Crystal record: RhAgPtNiAl4 (Pmmm)

RhAgPtNiAl4 was built from CoPt2NiAl4 (Pmmm; itself made from NiAl by substitution) by making a 1 + 1 superlattice of Pt and Ag (001) planes ({100} on the underlying tetragonal axes), then replacing Co by Rh.

How was it computed?
PBEsol: plane-wave DFT (VASP), gave the structure
HSE06: hybrid DFT (our DFT code), relaxed for itself
PET-OMat-S: machine-learned potential, relaxed for itself

Computing times, on virtual CPUs of a shared AMD EPYC server
Method | k-points | One run
PBEsol (VASP) | 14×7×7 | not given
r2SCAN (GPAW) | 14×7×7 | not given
rMS-RPBEl (VASP) | 14×7×7 | not given
HSE12s (our DFT code) | 11×6×6 | 70 s on 6 CPUs
HSE06 (our DFT code) | 11×6×6 | 96 s on 6 CPUs
PET-OMat-S | n/a | under 1 s on 1 CPU
PBEsol+DMFT (w2dynamics) | 12×6×6 | not given
One run is the wall time to compute the 8-atom cell from scratch, at fixed geometry with those k-points, plus any analysis of its bands, orbitals and charges, which differs between methods. DMFT's k-points and times are for primitive cells, which can have fewer atoms, and one run covers its bands and all the iterations of its loop.

The properties listed below are for a state with no moment on Ni. HSE06 tends to make a metal's bands too wide and its moments too large, so a GGA is often nearer to measurement. The density of states is a broadened average over interpolated bands, and can be 20% or more from the value at the Fermi level itself.

Where are the atoms?
The crystal is orthorhombic (Pmmm). Its primitive cell in extended XYZ format, in Å:
8
Lattice="2.9251 0 0 0 6.3204 0 0 0 5.944" pbc="T T T"
Al 1.463 1.712 4.464
Al 1.463 1.712 1.48
Al 1.463 4.609 4.464
Al 1.463 4.609 1.48
Rh 0 3.16 2.972
Ni 0 3.16 0
Ag 0 0 0
Pt 0 0 2.972

What does the calculation predict?
Formation energy (eV/atom): PBEsol gives −0.676, HSE06 gives −0.774, PET-OMat-S gives −0.657
Volume per atom (Å³): PBEsol gives 13.74, HSE06 gives 13.83, PET-OMat-S gives 14.15
Bulk modulus (GPa): PET-OMat-S gives 151
Density of states at E_F (states/eV per atom): PBEsol gives 0.38, HSE06 gives 0.26
Shear modulus (GPa): PET-OMat-S gives 45
Debye temperature from elasticity (K): PET-OMat-S gives 321

It has no band gap in PBEsol. It has none in HSE12s or HSE06 either. Dynamical mean-field theory (PBEsol+DMFT in w2dynamics; U = 8.5 eV and J = 0.93 eV on Ni d; U = 4.5 eV and J = 0.67 eV on Rh d) describes the paramagnet at 600 K. Such results depend on U and J. The paramagnet is a Fermi liquid. It has a mass enhancement of 1.1 and no large unscreened d moment.

What is known of its stability?
At 0 K, PBEsol in our DFT code finds no imaginary vibration at the zone centre.